Relaxed structures from a DFT study of interstitial N in In2O3 (Ia-3)

They can include metastable forms and reference structures, such as a clean host or a free molecule. Learned potentials proposed many of the starting structures, and made any amorphous part.

A periodic cell (In32NO48, charge +3), relaxed in r2SCAN:
81
Lattice="0 0 -10.1568 0 10.1568 0 10.1568 0 0" pbc="T T T"
In 7.571 2.188 -10.155
In 2.616 2.907 -10.114
In 5.062 5.099 -10.126
In 0.006 5.18 -10.107
In 7.584 7.286 -10.114
In 2.58 7.956 -10.122
In 0.015 10.099 -10.147
In 5.102 10.142 -10.15
O 3.665 1.333 -9.19
O 6.52 3.747 -9.193
O 1.451 6.438 -9.165
O 8.749 8.801 -9.209
O 9.215 1.442 -8.895
O 6.421 0.965 -8.756
O 0.961 3.659 -8.815
O 6.049 6.495 -8.792
O 4.127 8.732 -8.807
O 3.75 4.114 -8.708
O 8.817 6.039 -8.688
O 1.348 9.205 -8.706
In 5.099 2.534 -8.017
In 0.02 7.616 -8
In 7.898 10.082 -7.694
In 2.232 5.106 -7.619
In 7.273 5.077 -7.604
In 2.91 10.145 -7.622
In 10.146 2.516 -7.303
In 5.07 7.601 -7.269
O 4.208 1.382 -6.47
O 5.981 3.677 -6.461
O 3.751 6.04 -6.468
O 9.108 8.601 -6.478
O 6.398 9.156 -6.499
O 1.386 0.997 -6.408
O 8.798 4.061 -6.367
O 1.027 6.579 -6.438
O 8.673 1.251 -6.198
O 1.405 3.751 -6.026
O 6.525 6.396 -6.032
O 3.634 8.815 -6.04
In 2.771 2.302 -5.257
In 7.43 2.72 -5.274
In 10.12 9.971 -5.301
In 0.027 5.222 -5.212
In 5.129 5.115 -5.051
In 2.576 7.292 -5.055
In 7.581 7.928 -5.071
In 5.06 10.092 -5.063
N 0.011 1.941 -4.196
O 6.447 1.291 -4.115
O 3.741 3.763 -4.102
O 8.749 6.318 -4.082
O 1.41 8.916 -4.104
O 9.301 2.777 -3.799
O 3.646 1.002 -3.703
O 6.595 4.041 -3.697
O 1.328 6.049 -3.669
O 4.121 6.512 -3.715
O 6.061 8.705 -3.72
O 8.837 9.176 -3.707
O 1.097 1.999 -3.533
In 5.1 2.531 -2.864
In 0.008 7.627 -2.86
In 2.901 5.096 -2.53
In 7.861 5.191 -2.479
In 2.301 10.077 -2.499
In 7.292 10.14 -2.544
In 5.084 7.623 -2.169
In 0.036 2.606 -1.62
O 8.856 0.973 -1.427
O 6.066 1.409 -1.358
O 6.372 6.072 -1.386
O 3.789 9.173 -1.399
O 4.128 3.664 -1.346
O 1.367 4.19 -1.326
O 9.162 6.545 -1.323
O 1.013 8.721 -1.339
O 1.525 1.291 -0.967
O 8.658 3.834 -0.99
O 3.646 6.42 -0.96
O 6.535 8.826 -0.968

A periodic cell (In32NO48, charge +3), relaxed in r2SCAN:
81
Lattice="0 0 -10.1568 0 10.1568 0 10.1568 0 0" pbc="T T T"
O 3.551 1.286 -9.16
O 6.569 3.825 -9.167
O 1.425 6.409 -9.197
O 8.69 8.824 -9.191
O 6.38 0.95 -8.755
O 9.161 1.409 -8.802
O 0.95 3.657 -8.81
O 3.711 4.183 -8.832
O 8.853 6.069 -8.769
O 6.066 6.543 -8.839
O 4.053 8.71 -8.827
O 1.275 9.162 -8.759
In 5.05 2.585 -8.523
In 10.139 7.615 -7.985
In 7.357 5.181 -7.676
In 2.767 10.069 -7.667
In 2.176 5.088 -7.624
In 7.934 10.14 -7.614
In 10.132 2.531 -7.297
In 5.063 7.628 -7.302
O 3.959 2.285 -6.57
O 1.44 0.996 -6.461
O 8.635 4.045 -6.466
O 3.74 6.056 -6.484
O 6.384 9.183 -6.454
O 6.03 2.692 -6.424
O 0.953 6.51 -6.443
O 9.161 8.702 -6.437
O 6.473 6.317 -6.078
O 3.656 8.93 -6.062
O 8.799 1.289 -6.042
O 1.316 3.761 -6.047
N 5.013 2.194 -5.852
In 10.094 5.118 -5.109
In 2.487 7.296 -5.106
In 7.641 7.928 -5.092
In 0.017 10.088 -5.099
In 2.305 2.302 -4.903
In 7.803 2.723 -4.892
In 5.04 5.243 -4.93
In 5.097 9.988 -4.877
O 3.647 3.775 -4.111
O 8.693 6.391 -4.125
O 1.431 8.815 -4.118
O 6.555 1.239 -3.984
O 3.686 0.987 -3.75
O 6.422 4.058 -3.804
O 0.869 1.383 -3.689
O 9.241 3.672 -3.694
O 1.309 6.045 -3.681
O 4.031 6.595 -3.718
O 6.101 8.605 -3.699
O 8.826 9.151 -3.658
In 5.072 2.518 -2.869
In 10.149 7.599 -2.887
In 7.946 5.071 -2.555
In 2.83 5.105 -2.53
In 2.166 10.14 -2.538
In 7.322 10.087 -2.477
In 5.051 7.618 -2.163
In 10.134 2.53 -2.137
O 6.402 6.033 -1.475
O 3.721 9.199 -1.451
O 8.809 0.959 -1.407
O 1.319 4.109 -1.438
O 9.173 6.49 -1.362
O 0.945 8.726 -1.352
O 6.01 1.441 -1.278
O 4.108 3.65 -1.342
O 1.412 1.326 -0.965
O 8.706 3.741 -0.969
O 3.624 6.432 -0.994
O 6.481 8.799 -0.964
In 7.653 2.183 -0.01
In 2.465 2.897 -0.036
In 0.003 5.09 -0.024
In 5.064 5.166 -0.049
In 7.639 7.285 -0.044
In 2.489 7.944 -0.037
In 5.052 10.097 -0.018
In 10.124 10.137 -0.008

A periodic cell (In32NO48, atomic moments summing to 0.8 μB), relaxed in r2SCAN:
81
Lattice="0 0 -10.1568 0 10.1568 0 10.1568 0 0" pbc="T T T"
In 5.047 5.035 -10.152
In 5.065 10.11 -10.155
In 2.51 2.789 -10.149
In 2.548 7.883 -10.132
O 3.661 1.288 -9.156
O 6.47 3.717 -9.195
O 1.421 6.332 -9.201
O 8.72 8.762 -9.218
O 9.049 1.455 -8.874
O 1.05 0.042 -8.785
O 0.958 3.588 -8.825
O 8.792 5.979 -8.755
O 6.043 6.45 -8.814
O 4.151 8.669 -8.818
O 6.38 0.925 -8.739
O 3.719 4.052 -8.735
N 1.478 8.998 -8.368
In 5.078 2.51 -7.965
In 10.095 7.492 -7.952
In 2.191 5.012 -7.617
In 7.273 5.018 -7.618
In 7.956 10.134 -7.648
In 3.047 10.14 -7.48
In 0.026 2.429 -7.315
In 5.105 7.564 -7.261
O 8.827 4.043 -6.534
O 3.738 5.998 -6.507
O 6.44 9.156 -6.505
O 1.406 0.938 -6.413
O 4.18 1.423 -6.358
O 6.053 3.618 -6.424
O 0.967 6.438 -6.415
O 9.182 8.688 -6.434
O 8.753 1.281 -6.062
O 1.425 3.684 -6.058
O 6.519 6.371 -6.045
O 3.746 8.741 -5.959
In 7.631 2.834 -5.103
In 0 5.018 -5.1
In 5.081 5.036 -5.08
In 2.54 7.221 -5.08
In 7.637 7.921 -5.088
In 0.018 10.102 -5.081
In 2.536 2.167 -5.043
In 5.116 10.117 -5.042
O 6.513 1.312 -4.113
O 3.655 3.703 -4.104
O 8.742 6.378 -4.124
O 1.434 8.76 -4.083
O 9.178 3.628 -3.764
O 0.958 1.379 -3.733
O 6.42 4.065 -3.665
O 1.342 5.989 -3.659
O 4.109 6.451 -3.732
O 6.062 8.667 -3.735
O 3.746 0.925 -3.631
O 8.829 9.141 -3.639
In 5.074 2.51 -2.883
In 0.013 7.556 -2.883
In 7.95 5.051 -2.561
In 7.233 10.108 -2.573
In 2.88 5.03 -2.535
In 2.191 10.123 -2.526
In 0.004 2.549 -2.237
In 5.066 7.571 -2.197
O 8.721 1.032 -1.553
O 1.341 4.075 -1.425
O 6.398 5.998 -1.432
O 3.714 9.129 -1.408
O 6.002 1.371 -1.349
O 4.091 3.599 -1.332
O 9.178 6.468 -1.348
O 0.95 8.684 -1.287
O 1.369 1.318 -1.032
O 8.712 3.724 -0.995
O 3.647 6.374 -0.972
O 6.503 8.777 -0.979
In 9.913 10.139 -0.226
In 7.546 2.209 -0.037
In 10.149 5.016 -0.012
In 7.592 7.211 -0.013

A periodic cell (In64NO96, charge +2, atomic moments summing to 0.8 μB), relaxed in r2SCAN:
161
Lattice="-10.1568 -10.1568 0 -10.1568 0 -10.1568 0 -10.1568 -10.1568" pbc="T T T"
In -10.156 -10.148 -20.299
In -15.191 -15.238 -20.236
O -11.57 -11.492 -19.327
O -14.246 -13.791 -18.957
O -16.574 -16.237 -18.873
In -13.06 -15.223 -17.775
In -12.36 -10.154 -17.782
In -10.16 -7.61 -17.469
In -15.239 -12.683 -17.427
O -16.582 -14.254 -16.683
O -13.898 -11.121 -16.669
O -8.824 -9.182 -16.684
O -16.21 -18.899 -16.573
O -14.311 -16.644 -16.584
O -11.125 -11.585 -16.569
O -18.899 -16.575 -16.283
O -13.811 -13.899 -16.187
O -11.582 -8.812 -16.232
In -12.798 -17.496 -15.289
In -10.159 -10.141 -15.262
In -7.634 -7.955 -15.255
In -15.275 -15.229 -15.236
In -17.789 -13.035 -15.248
In -12.713 -12.346 -15.249
In -5.089 -10.163 -15.232
O -13.856 -18.992 -14.257
O -16.705 -16.575 -14.274
O -11.524 -13.873 -14.263
O -8.773 -11.549 -14.255
O -13.813 -8.812 -14.286
O -11.298 -16.772 -13.956
O -16.233 -13.806 -13.903
O -14.279 -11.576 -13.903
O -9.201 -8.741 -13.909
O -11.136 -6.501 -13.912
O -13.955 -16.201 -13.823
O -18.994 -14.264 -13.83
O -11.546 -11.067 -13.847
O -6.444 -9.193 -13.82
N -9.377 -15.22 -13.228
O -8.652 -14.08 -13.239
In -15.274 -17.772 -13.037
In -10.297 -12.533 -12.969
In -17.46 -15.231 -12.702
In -12.398 -15.25 -12.732
In -2.904 -10.165 -12.706
In -13.073 -10.136 -12.698
In -7.967 -10.142 -12.695
In -12.348 -5.076 -12.696
In -10.303 -17.898 -12.46
In -15.26 -12.697 -12.37
In -10.165 -7.61 -12.36
In -5.033 -12.652 -12.326
O -8.941 -16.005 -12.202
O -11.533 -19.387 -11.56
O -13.906 -14.27 -11.595
O -16.59 -11.113 -11.58
O -6.426 -11.134 -11.587
O -11.509 -9.19 -11.595
O -8.836 -6.033 -11.573
O -11.163 -13.806 -11.502
O -19.348 -11.536 -11.493
O -9.2 -11.539 -11.485
O -14.287 -8.727 -11.493
O -4.119 -8.726 -11.503
O -6.072 -6.496 -11.499
O -11.118 -3.645 -11.484
O -11.52 -16.59 -11.168
O -16.683 -13.887 -11.131
O -6.415 -13.884 -11.054
O -13.823 -11.503 -11.147
O -3.641 -11.489 -11.108
O -8.739 -8.798 -11.132
O -11.587 -6.413 -11.125
In -12.736 -13.03 -10.154
In -7.62 -12.339 -10.163
In -15.224 -10.19 -10.153
In -5.086 -10.147 -10.155
In -12.694 -7.963 -10.167
In -2.554 -7.958 -10.162
In -7.628 -7.265 -10.155
In -5.101 -5.077 -10.169
In -7.564 -17.531 -10.071
In -10.254 -15.203 -10.128
In -17.785 -12.355 -10.15
In -10.158 -10.134 -10.148
In -10.161 -5.077 -10.134
In -12.673 -2.873 -10.147
O -8.752 -13.913 -9.255
O -11.586 -11.502 -9.207
O -16.639 -8.872 -9.163
O -6.51 -8.813 -9.192
O -13.806 -6.434 -9.173
O -3.649 -6.412 -9.214
O -8.733 -3.73 -9.117
O -9.18 -16.647 -8.963
O -14.283 -13.822 -8.825
O -16.209 -11.601 -8.816
O -6.051 -11.583 -8.824
O -11.138 -8.741 -8.828
O -0.967 -8.714 -8.836
O -9.19 -6.505 -8.798
O -11.524 -14.249 -8.724
O -8.813 -11.135 -8.735
O -13.892 -9.2 -8.744
O -3.74 -9.181 -8.736
O -6.423 -6.043 -8.72
O -11.488 -4.1 -8.7
O -8.82 -0.963 -8.727
In -10.161 -12.686 -7.976
In -5.083 -7.618 -7.974
In -15.216 -7.652 -7.943
In -10.152 -2.539 -7.925
In -7.957 -15.213 -7.652
In -17.433 -10.175 -7.608
In -12.362 -10.18 -7.629
In -7.272 -10.154 -7.623
In -7.967 -5.101 -7.585
In -2.894 -5.085 -7.629
In -10.162 -7.661 -7.293
In -5.071 -2.541 -7.287
O -11.562 -6.123 -6.573
O -9.188 -13.811 -6.455
O -13.904 -11.133 -6.502
O -8.814 -9.193 -6.508
O -1.336 -6.05 -6.537
O -6.434 -4.101 -6.489
O -11.135 -11.603 -6.431
O -6.058 -8.714 -6.418
O -4.098 -6.514 -6.433
O -9.204 -3.687 -6.278
O -6.51 -11.491 -6.053
O -11.601 -8.849 -6.064
O -3.65 -3.74 -6.066
O -6.5 -1.331 -6.057
O -8.779 -6.426 -6.018
In -10.332 -5.168 -5.175
In -10.165 -15.229 -5.105
In -12.696 -12.358 -5.081
In -10.163 -10.184 -5.106
In -5.088 -10.154 -5.094
In -7.627 -7.958 -5.081
In -2.53 -7.277 -5.092
In -5.048 -5.082 -5.126
In -7.593 -2.827 -5.104
O -8.737 -11.5 -4.11
O -6.487 -6.395 -4.112
O -1.432 -3.74 -4.11
O -9.199 -8.758 -3.763
O -6.017 -3.592 -3.776
O -11.504 -11.12 -3.657
O -6.429 -9.17 -3.662
O -4.11 -1.432 -3.74
O -3.766 -6.041 -3.641
In -10.163 -12.688 -2.881
In -5.062 -7.655 -2.902
In -7.959 -10.154 -2.553
In -6.85 -5.054 -2.488
O -3.744 -4.125 -1.417
O -6.081 -6.576 -1.273
O -8.771 -8.685 -1.017

A periodic cell (In32NO48, charge +2, atomic moments summing to 0.8 μB), relaxed in r2SCAN:
81
Lattice="0 0 -10.1568 0 10.1568 0 10.1568 0 0" pbc="T T T"
In 7.627 7.292 -10.154
O 3.672 1.33 -9.199
O 6.491 3.752 -9.198
O 8.806 8.829 -9.16
O 1.397 6.616 -9.123
O 9.04 1.502 -8.918
O 0.958 3.766 -8.859
O 4.07 8.634 -8.876
O 3.722 4.115 -8.75
O 6.048 6.507 -8.834
O 6.36 0.953 -8.732
O 8.802 6.043 -8.737
O 1.188 9.78 -8.378
In 5.087 2.576 -7.975
In 10.054 7.562 -7.864
In 7.943 0.038 -7.621
In 2.205 5.087 -7.615
In 7.245 5.088 -7.632
In 3.317 10.101 -7.603
N 0.909 0.665 -7.539
In 9.98 2.701 -7.432
In 5.115 7.554 -7.263
O 8.783 4.177 -6.493
O 3.731 6.029 -6.495
O 6.425 9.19 -6.519
O 1.535 0.433 -6.358
O 4.127 1.467 -6.382
O 6.055 3.651 -6.426
O 0.973 6.462 -6.397
O 9.177 8.764 -6.372
O 8.819 1.379 -6.07
O 1.379 3.581 -6.13
O 6.517 6.406 -6.043
O 3.765 8.76 -6.008
In 7.626 2.889 -5.081
In 0.028 5.042 -5.058
In 5.09 5.075 -5.079
In 2.547 7.279 -5.056
In 7.62 7.93 -5.064
In 2.566 2.219 -5.038
In 5.128 10.151 -5.033
In 10.045 10.152 -4.918
O 6.537 1.338 -4.121
O 3.661 3.748 -4.123
O 8.762 6.41 -4.109
O 1.423 8.807 -4.035
O 0.987 1.435 -3.763
O 9.194 3.65 -3.756
O 3.751 0.973 -3.653
O 6.427 4.108 -3.66
O 1.361 6.027 -3.656
O 4.125 6.499 -3.746
O 6.074 8.72 -3.733
O 8.801 9.13 -3.571
In 5.094 2.554 -2.898
In 0.036 7.591 -2.855
In 2.903 5.056 -2.559
In 7.966 5.092 -2.556
In 2.215 0.02 -2.519
In 7.258 10.153 -2.538
In 0.013 2.592 -2.21
In 5.119 7.587 -2.22
O 8.796 1.03 -1.516
O 3.761 9.164 -1.458
O 6.031 1.419 -1.369
O 1.353 4.141 -1.422
O 6.441 6.052 -1.424
O 4.113 3.629 -1.348
O 9.194 6.544 -1.335
O 0.985 8.761 -1.228
O 1.402 1.362 -0.974
O 8.736 3.782 -0.988
O 3.679 6.372 -1.005
O 6.52 8.82 -0.958
In 5.088 0 -0.05
In 10.044 0.065 -0.095
In 7.552 2.251 -0.08
In 2.596 7.89 -0.112
In 2.538 2.889 -0.006
In 0.009 5.147 -0.037
In 5.091 5.064 -0.026

A periodic cell (In32NO48, charge +3), relaxed in HSE06:
81
Lattice="0 0 -10.1568 0 10.1568 0 10.1568 0 0" pbc="T T T"
O 3.695 1.344 -9.216
O 6.477 3.742 -9.194
O 8.823 8.796 -9.156
O 1.363 6.588 -9.13
O 9.148 1.466 -8.891
O 4.069 8.657 -8.877
O 0.947 3.744 -8.839
O 3.703 4.105 -8.751
O 8.744 5.977 -8.764
O 6.026 6.501 -8.822
O 6.394 0.961 -8.726
O 1.34 9.467 -8.391
In 5.083 2.593 -7.977
In 9.954 7.41 -7.852
N 0.648 0.003 -7.619
In 3.378 0 -7.618
In 7.952 0 -7.619
In 2.2 5.078 -7.618
In 7.189 5.079 -7.618
In 9.956 2.747 -7.385
In 5.085 7.563 -7.26
O 1.341 0.688 -6.842
O 8.744 4.18 -6.474
O 3.703 6.052 -6.486
O 6.396 9.196 -6.509
O 4.071 1.499 -6.359
O 6.026 3.655 -6.415
O 0.947 6.413 -6.398
O 9.151 8.695 -6.347
O 8.823 1.362 -6.082
O 1.363 3.569 -6.107
O 6.478 6.416 -6.042
O 3.696 8.812 -6.021
In 7.598 2.89 -5.073
In 5.077 5.096 -5.063
In 2.526 7.274 -5.058
In 5.101 0.001 -5.018
In 2.591 2.291 -4.976
In 10.153 5.048 -5.033
In 7.577 7.917 -5.045
In 9.973 10.147 -4.882
O 6.516 1.341 -4.12
O 3.669 3.79 -4.08
O 8.729 6.403 -4.088
O 1.376 8.827 -4.087
O 0.987 1.416 -3.826
O 9.183 3.636 -3.753
O 6.418 4.106 -3.658
O 1.343 6.044 -3.652
O 4.098 6.519 -3.744
O 6.043 8.729 -3.729
O 3.744 1.003 -3.631
O 8.764 9.125 -3.551
In 5.1 2.569 -2.866
In 0.004 7.577 -2.861
In 2.214 0 -2.54
In 7.216 0 -2.54
In 2.885 5.079 -2.54
In 7.948 5.079 -2.541
In 0.004 2.58 -2.219
In 5.1 7.588 -2.214
O 8.765 1.032 -1.531
O 6.043 1.428 -1.351
O 1.343 4.113 -1.428
O 6.419 6.051 -1.422
O 3.744 9.155 -1.449
O 4.098 3.638 -1.336
O 9.183 6.522 -1.327
O 0.986 8.742 -1.253
O 1.376 1.33 -0.992
O 8.728 3.755 -0.993
O 3.669 6.368 -1
O 6.515 8.817 -0.96
In 9.972 0.011 -0.198
In 2.59 7.866 -0.105
In 5.101 10.155 -0.061
In 7.576 2.24 -0.037
In 2.525 2.883 -0.021
In 5.076 5.062 -0.018
In 10.153 5.109 -0.048
In 7.598 7.268 -0.007

A periodic cell (In32NO48, charge +2, net moment 1 μB), relaxed in HSE06:
81
Lattice="0 0 -10.1568 0 10.1568 0 10.1568 0 0" pbc="T T T"
In 7.611 7.292 -10.156
In 10.136 0.008 -10.103
In 5.186 0.075 -10.061
In 7.676 2.254 -10.086
In 2.539 2.893 -10.147
In 5.078 5.137 -10.116
In 10.148 5.069 -10.132
In 2.472 7.892 -10.046
O 3.673 1.37 -9.169
O 6.502 3.778 -9.151
O 8.714 8.823 -9.195
O 1.397 6.378 -9.15
O 4.08 8.769 -8.937
O 9.187 1.424 -8.791
O 0.966 3.64 -8.807
O 6.038 6.538 -8.823
O 3.728 4.136 -8.734
O 8.796 6.059 -8.735
O 1.312 9.165 -8.704
O 6.433 1.024 -8.649
In 5.066 2.587 -7.94
In 10.114 7.59 -7.934
In 2.862 0.015 -7.633
In 2.179 5.062 -7.602
In 7.275 5.091 -7.6
In 7.968 10.155 -7.618
In 10.139 2.554 -7.266
In 5.048 7.593 -7.304
O 6.428 9.138 -6.569
O 1.325 0.978 -6.506
O 8.807 4.101 -6.492
O 3.722 6.027 -6.494
O 4.088 1.422 -6.384
O 6.042 3.653 -6.396
O 0.957 6.495 -6.414
O 9.152 8.725 -6.429
O 6.48 6.412 -6.058
O 3.655 8.791 -6.132
O 8.704 1.338 -6.043
O 1.414 3.749 -6.047
In 5.179 10.136 -5.225
In 2.505 2.225 -5.13
In 7.613 2.885 -5.075
In 5.065 5.048 -5.096
In 10.146 5.073 -5.083
In 2.53 7.27 -5.102
In 7.618 7.93 -5.093
In 10.102 10.148 -5.13
O 6.422 1.368 -4.087
O 8.728 6.408 -4.113
O 1.306 8.758 -4.15
O 3.702 3.572 -4.033
O 3.544 0.439 -3.781
O 0.952 1.461 -3.773
O 4.11 6.446 -3.754
O 6.061 8.742 -3.777
O 9.183 3.656 -3.727
O 6.458 4.167 -3.657
O 1.355 6.024 -3.667
O 8.805 9.188 -3.645
In 10.124 7.552 -2.906
In 5.258 2.702 -2.731
N 4.162 0.672 -2.617
In 1.752 10.107 -2.559
In 7.291 0.033 -2.533
In 2.88 5.084 -2.542
In 7.999 5.085 -2.527
In 5.195 7.537 -2.283
In 10.145 2.577 -2.177
O 3.878 9.815 -1.776
O 8.875 0.951 -1.429
O 1.366 4.112 -1.403
O 6.446 6.042 -1.412
O 4.128 3.778 -1.303
O 9.188 6.506 -1.332
O 1.017 8.648 -1.291
O 6.202 1.509 -1.243
O 1.391 1.335 -0.957
O 8.754 3.753 -0.955
O 3.687 6.631 -1.031
O 6.42 8.83 -0.997

A periodic cell (In32NO48, charge +1, net moment 2 μB), relaxed in HSE06:
81
Lattice="0 0 -10.1568 0 10.1568 0 10.1568 0 0" pbc="T T T"
O 3.699 1.408 -9.178
O 6.49 3.771 -9.214
O 1.354 6.535 -9.192
O 8.8 8.783 -9.193
O 9.183 1.426 -8.866
N 1.43 9.541 -8.867
O 6.428 0.994 -8.759
O 0.972 3.713 -8.841
O 3.726 4.16 -8.755
O 8.729 5.967 -8.806
O 6.026 6.543 -8.836
O 4.03 8.786 -8.813
In 5.111 2.615 -7.993
In 9.9 7.383 -7.856
O 1.264 8.945 -7.789
In 7.964 0.019 -7.638
In 2.191 5.115 -7.632
In 7.227 5.082 -7.616
In 3.143 0.169 -7.495
In 0.023 2.561 -7.309
In 5.075 7.654 -7.286
O 1.433 1.034 -6.512
O 8.815 4.124 -6.529
O 3.715 6.106 -6.512
O 6.41 9.228 -6.524
O 4.226 1.546 -6.361
O 6.055 3.703 -6.433
O 0.936 6.461 -6.408
O 9.118 8.718 -6.411
O 8.778 1.355 -6.09
O 1.429 3.758 -6.069
O 6.492 6.456 -6.069
O 3.717 8.871 -6.009
In 0.023 0.018 -5.112
In 2.543 2.252 -5.062
In 7.635 2.905 -5.108
In 0.007 5.069 -5.07
In 5.079 5.12 -5.088
In 2.539 7.311 -5.097
In 7.604 7.981 -5.071
In 5.128 0.04 -5.044
O 6.531 1.381 -4.116
O 3.668 3.778 -4.119
O 8.73 6.435 -4.12
O 1.425 8.841 -4.124
O 0.976 1.444 -3.755
O 9.184 3.674 -3.761
O 4.11 6.538 -3.756
O 3.75 1.012 -3.656
O 6.425 4.134 -3.682
O 1.349 6.08 -3.667
O 6.069 8.758 -3.736
O 8.83 9.215 -3.661
In 5.092 2.58 -2.893
In 10.153 7.635 -2.914
In 2.204 0.039 -2.56
In 7.262 0.028 -2.571
In 2.89 5.096 -2.574
In 7.956 5.102 -2.564
In 0.014 2.589 -2.235
In 5.093 7.634 -2.226
O 8.771 1.046 -1.503
O 6.04 1.444 -1.357
O 4.103 3.677 -1.354
O 1.352 4.138 -1.447
O 6.414 6.075 -1.447
O 9.181 6.53 -1.365
O 3.741 9.194 -1.446
O 0.97 8.762 -1.341
O 1.399 1.371 -0.998
O 8.737 3.762 -1.003
O 3.665 6.421 -1.01
O 6.505 8.848 -0.977
In 10.01 0.043 -0.173
In 0.01 5.104 -0.058
In 2.572 7.925 -0.097
In 5.076 0.03 -0.023
In 7.599 2.244 -0.027
In 2.533 2.909 -0.018
In 5.076 5.101 -0.025
In 7.597 7.288 -0.042

A periodic cell (In32NO48, net moment 1 μB), relaxed in HSE06:
81
Lattice="0 0 -10.1568 0 10.1568 0 10.1568 0 0" pbc="T T T"
O 3.761 1.447 -9.234
O 6.497 3.77 -9.219
O 1.368 6.5 -9.206
O 8.743 8.782 -9.178
O 6.442 0.996 -8.752
O 9.18 1.439 -8.834
O 0.976 3.694 -8.845
O 3.729 4.171 -8.755
O 8.743 5.963 -8.809
O 6.042 6.529 -8.828
O 4.121 8.767 -8.841
N 1.503 9.605 -8.845
In 5.111 2.605 -7.997
In 9.914 7.417 -7.868
O 1.232 8.867 -7.762
In 7.958 0.012 -7.629
In 3.063 0.152 -7.575
In 2.183 5.118 -7.643
In 7.235 5.081 -7.619
In 0.021 2.557 -7.3
In 5.08 7.662 -7.29
O 1.396 1.051 -6.482
O 8.812 4.125 -6.521
O 3.718 6.103 -6.523
O 6.404 9.229 -6.512
O 4.181 1.525 -6.399
O 6.048 3.696 -6.432
O 0.927 6.445 -6.404
O 9.089 8.715 -6.386
O 8.754 1.355 -6.077
O 1.431 3.765 -6.069
O 6.489 6.452 -6.065
O 3.705 8.875 -6.037
In 0.023 0.005 -5.133
In 5.101 0.044 -5.07
In 2.537 2.246 -5.071
In 7.628 2.901 -5.105
In 0.004 5.063 -5.062
In 5.068 5.121 -5.093
In 2.523 7.324 -5.133
In 7.586 7.982 -5.056
O 6.519 1.378 -4.117
O 3.661 3.781 -4.12
O 8.724 6.432 -4.116
O 1.422 8.839 -4.142
O 0.967 1.438 -3.753
O 4.101 6.549 -3.764
O 3.745 1.016 -3.662
O 9.18 3.663 -3.749
O 6.421 4.138 -3.684
O 1.343 6.082 -3.672
O 6.052 8.773 -3.735
O 8.826 9.214 -3.659
In 5.088 2.581 -2.894
In 10.152 7.636 -2.913
In 2.196 0.031 -2.566
In 7.285 0.031 -2.561
In 2.886 5.121 -2.569
In 7.954 5.098 -2.559
In 0.013 2.559 -2.219
In 5.072 7.651 -2.219
O 1.352 4.137 -1.457
O 8.809 1.004 -1.449
O 6.067 1.457 -1.367
O 4.111 3.701 -1.366
O 6.406 6.076 -1.45
O 9.175 6.525 -1.364
O 0.983 8.742 -1.38
O 3.744 9.221 -1.447
O 1.429 1.378 -1.007
O 8.741 3.754 -1.002
O 3.651 6.452 -0.996
O 6.508 8.846 -0.992
In 10.094 0.01 -0.081
In 0.02 5.102 -0.057
In 5.098 0.035 -0.028
In 7.625 2.228 -0.011
In 2.546 2.911 -0.027
In 5.068 5.117 -0.019
In 7.595 7.29 -0.039
In 2.556 7.981 -0.043

A periodic cell (In32NO48, charge -1), relaxed in HSE06:
81
Lattice="0 0 -10.1568 0 10.1568 0 10.1568 0 0" pbc="T T T"
In 7.646 2.222 -10.152
In 5.115 0.017 -10.148
In 5.103 5.102 -10.15
O 8.767 8.831 -9.326
O 3.702 1.378 -9.205
O 6.53 3.771 -9.187
O 1.478 6.431 -9.244
O 9.221 1.477 -8.851
O 1.435 9.26 -8.856
O 1.005 3.677 -8.832
O 8.843 6.024 -8.822
O 6.074 6.541 -8.811
O 4.151 8.762 -8.817
O 6.463 0.987 -8.73
O 3.763 4.128 -8.745
In 0.082 7.623 -8.092
In 5.122 2.569 -7.97
In 2.891 0.042 -7.639
In 8.014 0.012 -7.627
In 2.22 5.091 -7.626
In 7.305 5.178 -7.603
In 0.003 2.589 -7.277
In 5.096 7.66 -7.261
N 9.489 8.966 -6.651
O 1.38 1.047 -6.537
O 8.816 4.188 -6.515
O 3.745 6.076 -6.52
O 1.053 6.505 -6.477
O 6.419 9.23 -6.463
O 4.122 1.474 -6.438
O 6.067 3.68 -6.429
O 8.759 7.689 -6.447
O 3.648 8.861 -6.064
O 8.755 1.457 -6.045
O 1.411 3.783 -6.049
O 6.394 6.402 -6.005
In 0.009 0.032 -5.083
In 5.078 0.061 -5.105
In 2.528 2.235 -5.107
In 7.625 2.931 -5.08
In 5.038 5.065 -5.092
In 10.119 5.193 -5.133
In 2.535 7.308 -5.108
In 7.447 7.903 -4.92
O 6.504 1.373 -4.101
O 3.64 3.755 -4.106
O 1.446 8.831 -4.088
O 8.686 6.404 -4.011
O 0.979 1.435 -3.759
O 9.202 3.69 -3.76
O 3.735 1.014 -3.672
O 1.331 6.083 -3.682
O 4.098 6.523 -3.737
O 5.963 8.798 -3.694
O 8.772 9.18 -3.665
O 6.409 4.121 -3.649
In 5.082 2.56 -2.882
In 10.148 7.641 -2.889
In 2.21 0.016 -2.559
In 2.875 5.115 -2.558
In 7.276 0.035 -2.536
In 7.969 5.066 -2.522
In 0.012 2.565 -2.238
In 5.065 7.63 -2.179
O 8.83 1.007 -1.458
O 4.12 3.692 -1.352
O 1.362 4.122 -1.447
O 6.429 6.066 -1.423
O 9.22 6.504 -1.351
O 0.986 8.759 -1.377
O 3.755 9.227 -1.426
O 6.063 1.454 -1.333
O 1.446 1.38 -1.009
O 8.757 3.738 -0.991
O 3.673 6.441 -0.975
O 6.499 8.828 -0.988
In 0.018 0.037 -0.038
In 2.564 2.901 -0.014
In 0.026 5.083 -0.029
In 7.65 7.286 -0.029
In 2.573 8.007 -0.033
